Relaxed structures: ZrPd4Al3

In ZrPd4Al3, one Zr atom in 4 was replaced by Hf or Ta. All runs used one cell of 32 atoms, in which the atoms and the lattice relaxed.

ZrPd4Al3 (R-3m), relaxed in r2SCAN:
{"group": "R-3m", "cell": {"a": 4.317, "c": 23.16}, "sites": [["Al", "3b", 0, 0, 0.5], ["Al", "6c", 0, 0, 0.2481], ["Pd", "6c", 0, 0, 0.1299], ["Pd", "6c", 0, 0, 0.3932], ["Zr", "3a", 0, 0, 0]]}

ZrPd4Al3 (R-3m), relaxed in PBEsol:
{"group": "R-3m", "cell": {"a": 4.338, "c": 22.514}, "sites": [["Al", "3b", 0, 0, 0.5], ["Al", "6c", 0, 0, 0.2499], ["Pd", "6c", 0, 0, 0.1289], ["Pd", "6c", 0, 0, 0.3899], ["Zr", "3a", 0, 0, 0]]}

ZrPd4Al3 (R-3m), relaxed in r2SCAN+SOC:
{"group": "R-3m", "cell": {"a": 4.307, "c": 23.28}, "sites": [["Al", "3b", 0, 0, 0.5], ["Al", "6c", 0, 0, 0.2478], ["Pd", "6c", 0, 0, 0.1301], ["Pd", "6c", 0, 0, 0.3937], ["Zr", "3a", 0, 0, 0]]}

ZrPd4Al3 (R-3m), relaxed in HSE06:
{"group": "R-3m", "cell": {"a": 4.413, "c": 21.989}, "sites": [["Al", "3b", 0, 0, 0.5], ["Al", "6c", 0, 0, 0.2501], ["Pd", "6c", 0, 0, 0.1282], ["Pd", "6c", 0, 0, 0.386], ["Zr", "3a", 0, 0, 0]]}

ZrPd4Al3 (R-3m), relaxed in HISS (doubtful: it relaxed to a cell whose proportions differ from the given one's by over 8%):
{"group": "R-3m", "cell": {"a": 4.439, "c": 21.62}, "sites": [["Al", "3b", 0, 0, 0.5], ["Al", "6c", 0, 0, 0.25], ["Pd", "6c", 0, 0, 0.1285], ["Pd", "6c", 0, 0, 0.3826], ["Zr", "3a", 0, 0, 0]]}

Hf substituting for Zr in ZrPd4Al3 (R-3m), 1 in 4, relaxed in r2SCAN:
{"group": "R-3m", "cell": {"a": 8.782, "c": 22.178}, "sites": [["Al", "3b", 0, 0, 0.5], ["Al", "6c", 0, 0, 0.2494], ["Al", "9d", 0, 0.5, 0.5], ["Al", "18h", 0.0002, 0.5001, 0.7506], ["Hf", "3a", 0, 0, 0], ["Pd", "6c", 0, 0, 0.1277], ["Pd", "6c", 0, 0, 0.3875], ["Pd", "18h", 0.001, 0.5005, 0.8715], ["Pd", "18h", 0.0022, 0.5011, 0.6135], ["Zr", "9e", 0, 0.5, 0]]}

Hf substituting for Zr in ZrPd4Al3 (R-3m), 1 in 4, relaxed in PBEsol:
{"group": "R-3m", "cell": {"a": 8.761, "c": 21.972}, "sites": [["Al", "3b", 0, 0, 0.5], ["Al", "6c", 0, 0, 0.2505], ["Al", "9d", 0, 0.5, 0.5], ["Al", "18h", 0, 0.5, 0.2502], ["Hf", "3a", 0, 0, 0], ["Pd", "6c", 0, 0, 0.1279], ["Pd", "6c", 0, 0, 0.3865], ["Pd", "18h", 0.0011, 0.5005, 0.8717], ["Pd", "18h", 0.0022, 0.5011, 0.6145], ["Zr", "9e", 0, 0.5, 0]]}

Hf substituting for Zr in ZrPd4Al3 (R-3m), 1 in 4, relaxed in r2SCAN+SOC:
{"group": "R-3m", "cell": {"a": 8.791, "c": 22.117}, "sites": [["Al", "3b", 0, 0, 0.5], ["Al", "6c", 0, 0, 0.2495], ["Al", "9d", 0, 0.5, 0.5], ["Al", "18h", 0.0003, 0.5001, 0.7505], ["Hf", "3a", 0, 0, 0], ["Pd", "6c", 0, 0, 0.1277], ["Pd", "6c", 0, 0, 0.387], ["Pd", "18h", 0.0011, 0.5006, 0.8716], ["Pd", "18h", 0.0023, 0.5011, 0.6141], ["Zr", "9e", 0, 0.5, 0]]}

Hf substituting for Zr in ZrPd4Al3 (R-3m), 1 in 4, relaxed in HSE06:
{"group": "R-3m", "cell": {"a": 8.872, "c": 21.699}, "sites": [["Al", "3b", 0, 0, 0.5], ["Al", "6c", 0, 0, 0.2503], ["Al", "9d", 0, 0.5, 0.5], ["Al", "18h", 0.0002, 0.5001, 0.75], ["Hf", "3a", 0, 0, 0], ["Pd", "6c", 0, 0, 0.1281], ["Pd", "6c", 0, 0, 0.3836], ["Pd", "18h", 0.001, 0.5005, 0.8718], ["Pd", "18h", 0.0021, 0.501, 0.6172], ["Zr", "9e", 0, 0.5, 0]]}

Hf substituting for Zr in ZrPd4Al3 (R-3m), 1 in 4, relaxed in HISS:
{"group": "R-3m", "cell": {"a": 8.877, "c": 21.586}, "sites": [["Al", "3b", 0, 0, 0.5], ["Al", "6c", 0, 0, 0.2498], ["Al", "9d", 0, 0.5, 0.5], ["Al", "18h", 0.0004, 0.5002, 0.7503], ["Hf", "3a", 0, 0, 0], ["Pd", "6c", 0, 0, 0.128], ["Pd", "6c", 0, 0, 0.3822], ["Pd", "18h", 0.0008, 0.5004, 0.8716], ["Pd", "18h", 0.002, 0.501, 0.6185], ["Zr", "9e", 0, 0.5, 0]]}

Ta substituting for Zr in ZrPd4Al3 (R-3m), 1 in 4, relaxed in r2SCAN:
{"group": "R-3m", "cell": {"a": 8.797, "c": 21.946}, "sites": [["Al", "3b", 0, 0, 0.5], ["Al", "6c", 0, 0, 0.2502], ["Al", "9d", 0, 0.5, 0.5], ["Al", "18h", 0.0023, 0.5012, 0.7501], ["Pd", "6c", 0, 0, 0.1275], ["Pd", "6c", 0, 0, 0.3875], ["Pd", "18h", 0.0012, 0.5006, 0.8717], ["Pd", "18h", 0.0078, 0.5039, 0.6165], ["Ta", "3a", 0, 0, 0], ["Zr", "9e", 0, 0.5, 0]]}

Ta substituting for Zr in ZrPd4Al3 (R-3m), 1 in 4, relaxed in PBEsol:
{"group": "R-3m", "cell": {"a": 8.762, "c": 21.83}, "sites": [["Al", "3b", 0, 0, 0.5], ["Al", "6c", 0, 0, 0.2511], ["Al", "9d", 0, 0.5, 0.5], ["Al", "18h", 0.0021, 0.5011, 0.7493], ["Pd", "6c", 0, 0, 0.1275], ["Pd", "6c", 0, 0, 0.387], ["Pd", "18h", 0.0009, 0.5004, 0.8717], ["Pd", "18h", 0.0071, 0.5035, 0.6165], ["Ta", "3a", 0, 0, 0], ["Zr", "9e", 0, 0.5, 0]]}

Ta substituting for Zr in ZrPd4Al3 (R-3m), 1 in 4, relaxed in r2SCAN+SOC:
{"group": "R-3m", "cell": {"a": 8.794, "c": 21.957}, "sites": [["Al", "3b", 0, 0, 0.5], ["Al", "6c", 0, 0, 0.25], ["Al", "9d", 0, 0.5, 0.5], ["Al", "18h", 0.0023, 0.5012, 0.7501], ["Pd", "6c", 0, 0, 0.1274], ["Pd", "6c", 0, 0, 0.3874], ["Pd", "18h", 0.0013, 0.5006, 0.8718], ["Pd", "18h", 0.0077, 0.5038, 0.6166], ["Ta", "3a", 0, 0, 0], ["Zr", "9e", 0, 0.5, 0]]}

Ta substituting for Zr in ZrPd4Al3 (R-3m), 1 in 4, relaxed in HSE06:
{"group": "R-3m", "cell": {"a": 8.844, "c": 21.708}, "sites": [["Al", "3b", 0, 0, 0.5], ["Al", "6c", 0, 0, 0.2509], ["Al", "9d", 0, 0.5, 0.5], ["Al", "18h", 0.0032, 0.5016, 0.7497], ["Pd", "6c", 0, 0, 0.1275], ["Pd", "6c", 0, 0, 0.3862], ["Pd", "18h", 0.0006, 0.5003, 0.8718], ["Pd", "18h", 0.008, 0.504, 0.6187], ["Ta", "3a", 0, 0, 0], ["Zr", "9e", 0, 0.5, 0]]}

Ta substituting for Zr in ZrPd4Al3 (R-3m), 1 in 4, relaxed in HISS:
{"group": "R-3m", "cell": {"a": 8.842, "c": 21.628}, "sites": [["Al", "3b", 0, 0, 0.5], ["Al", "6c", 0, 0, 0.2506], ["Al", "9d", 0, 0.5, 0.5], ["Al", "18h", 0.0036, 0.5018, 0.75], ["Pd", "6c", 0, 0, 0.1273], ["Pd", "6c", 0, 0, 0.3857], ["Pd", "18h", 0.0004, 0.5002, 0.8719], ["Pd", "18h", 0.0081, 0.5041, 0.6195], ["Ta", "3a", 0, 0, 0], ["Zr", "9e", 0, 0.5, 0]]}
